Computed properties of In3AlSb2As2 (R3m)

This crystal was modelled from Ga3AlP2As2 (R3m; itself made from GaP by substitution) by replacing Ga by In, then replacing P by Sb.

We optimised the atoms and lattice with plane-wave PBE in VASP, keeping the symmetry. For comparison we relaxed it with the machine-learned potential PET-MAD-S 1.6.

Computing times, on virtual CPUs of a shared server
Method | k-points | One run
PBE (VASP) | 7×7×7 | 2.7 min on 2 CPUs
r2SCAN+rVV10 (VASP) | 7×7×7 | 21 min on 2 CPUs
PET-MAD-S 1.6 | n/a | under 1 s on 1 CPU
One run is the wall time to compute the 8-atom cell from scratch, at fixed geometry with those k-points, plus any analysis of its bands, orbitals and charges, which differs between methods.

The crystal is trigonal (R3m). Its primitive cell in fractional coordinates:
a, b, c = 4.453, 4.453, 14.811 Å; α, β, γ = 81.35°, 90°, 120°
Al 0.7499 0.4997 0.7504
Sb 0.9415 0.883 0.1756
Sb 0.1847 0.3695 0.4458
In 0.0069 0.0139 0.9792
In 0.2497 0.4994 0.2509
In 0.4927 0.9855 0.5218
As 0.4314 0.8628 0.7058
As 0.6932 0.3863 0.9205

Al has 4 As at 2.48 to 2.65 Å.

Property | Method and value
Formation energy (eV/atom) | PBE gives −0.174, PET-MAD-S 1.6 gives −0.301
Volume per atom (Å³) | PBE gives 31.31, PET-MAD-S 1.6 gives 30.06
Bulk modulus (GPa) | PET-MAD-S 1.6 gives 51

It has no band gap in PBE.

At 0 K, PET-MAD-S 1.6 finds no imaginary vibration in a supercell of 32 atoms.